Relaxed structures: TaNbN

Films of TaNbN were cut with (10-10) or (11-20) faces. Each has the bulk's composition, and bare surfaces. The in-plane lattice was held at the bulk's, and all atoms relaxed.

The (10-10) surface of TaNbN (P-3m1), 10.7 Å film, relaxed in r2SCAN:
24
Lattice="3.0973 0 0 0 9.7497 0 0 0 22.8405" pbc="T T F"
Nb 0 8.423 6.747
Ta 0 3.563 6.801
N 1.549 9.626 7.302
N 1.549 4.791 7.361
Nb 0 1.139 8.172
Ta 0 6.023 8.21
Ta 1.549 3.577 9.292
Nb 1.549 8.465 9.264
N 0 0.012 10.045
N 0 4.888 10.074
Nb 1.549 1.237 10.915
Ta 1.549 6.133 10.922
Ta 0 3.616 11.918
Nb 0 8.512 11.926
N 1.549 4.862 12.767
N 1.549 9.738 12.796
Ta 0 6.173 13.548
Nb 0 1.285 13.576
Ta 1.549 3.727 14.63
Nb 1.549 8.61 14.668
N 0 0.123 15.539
N 0 4.958 15.48
Ta 1.549 6.187 16.039
Nb 1.549 1.326 16.093

The (10-10) surface of TaNbN (P-3m1), 10.7 Å film, relaxed in PBEsol:
24
Lattice="3.099 0 0 0 9.6063 0 0 0 22.8405" pbc="T T F"
Nb 0 8.332 6.738
Ta 0 3.531 6.794
N 1.55 9.507 7.297
N 1.55 4.738 7.352
Nb 0 1.115 8.207
Ta 0 5.938 8.236
Ta 1.55 3.543 9.282
Nb 1.55 8.369 9.25
N 0 0.012 10.053
N 0 4.815 10.074
Nb 1.55 1.204 10.934
Ta 1.55 6.033 10.935
Ta 0 3.573 11.906
Nb 0 8.403 11.907
N 1.55 4.791 12.766
N 1.55 9.595 12.787
Nb 0 1.238 13.59
Ta 0 6.063 13.559
Ta 1.55 3.668 14.605
Nb 1.55 8.492 14.633
N 0 0.099 15.544
N 0 4.869 15.489
Ta 1.55 6.076 16.047
Nb 1.55 1.274 16.102

The (11-20) surface of TaNbN (P-3m1), 9.3 Å film, relaxed in r2SCAN:
36
Lattice="9.7497 0 0 0 5.3648 0 0 0 20.7474" pbc="T T F"
N 0 2.682 6.494
Nb 1.223 1.052 6.643
N 4.875 2.682 6.567
Nb 8.527 4.312 6.643
Ta 6.087 1.034 6.705
Ta 3.663 4.331 6.705
N 0 0 7.979
Ta 3.59 1.724 8.004
Nb 8.479 1.753 7.99
Nb 1.271 3.612 7.99
Ta 6.16 3.641 8.004
N 4.875 0 8.068
Nb 1.219 0.921 9.608
Ta 6.114 0.939 9.616
N 0 2.682 9.602
N 4.875 2.682 9.616
Ta 3.636 4.426 9.616
Nb 8.531 4.444 9.608
N 0 0 11.145
N 4.875 0 11.131
Ta 3.636 1.743 11.131
Nb 8.531 1.762 11.139
Nb 1.219 3.603 11.139
Ta 6.114 3.621 11.131
Ta 6.16 0.958 12.743
N 4.875 2.682 12.68
Ta 3.59 4.407 12.743
Nb 1.271 0.93 12.757
N 0 2.682 12.769
Nb 8.479 4.435 12.757
Ta 3.663 1.648 14.042
Ta 6.087 3.716 14.042
Nb 8.527 1.63 14.105
Nb 1.223 3.735 14.105
N 4.875 0 14.18
N 0 0 14.254

The (11-20) surface of TaNbN (P-3m1), 9.3 Å film, relaxed in PBEsol:
36
Lattice="9.6063 0 0 0 5.3676 0 0 0 20.7474" pbc="T T F"
N 0 2.684 6.48
N 4.803 2.684 6.538
Nb 1.171 1.042 6.644
Nb 8.435 4.325 6.644
Ta 5.981 1.032 6.706
Ta 3.625 4.336 6.706
N 0 0 8.005
Ta 3.549 1.744 8.021
Nb 8.374 1.77 8.008
Nb 1.232 3.598 8.008
Ta 6.057 3.624 8.021
N 4.803 0 8.073
Nb 1.188 0.908 9.61
Ta 6.015 0.922 9.615
N 0 2.684 9.588
N 4.803 2.684 9.599
Ta 3.592 4.446 9.615
Nb 8.418 4.459 9.61
N 4.803 0 11.148
Ta 3.592 1.762 11.132
Nb 8.418 1.775 11.137
Nb 1.188 3.592 11.137
Ta 6.015 3.605 11.132
N 0 0 11.16
Nb 1.232 0.914 12.74
Ta 6.057 0.94 12.726
N 0 2.684 12.742
N 4.803 2.684 12.674
Ta 3.549 4.428 12.726
Nb 8.374 4.454 12.74
Ta 3.625 1.652 14.042
Ta 5.981 3.716 14.042
Nb 8.435 1.641 14.103
Nb 1.171 3.726 14.103
N 4.803 0 14.209
N 0 0 14.267
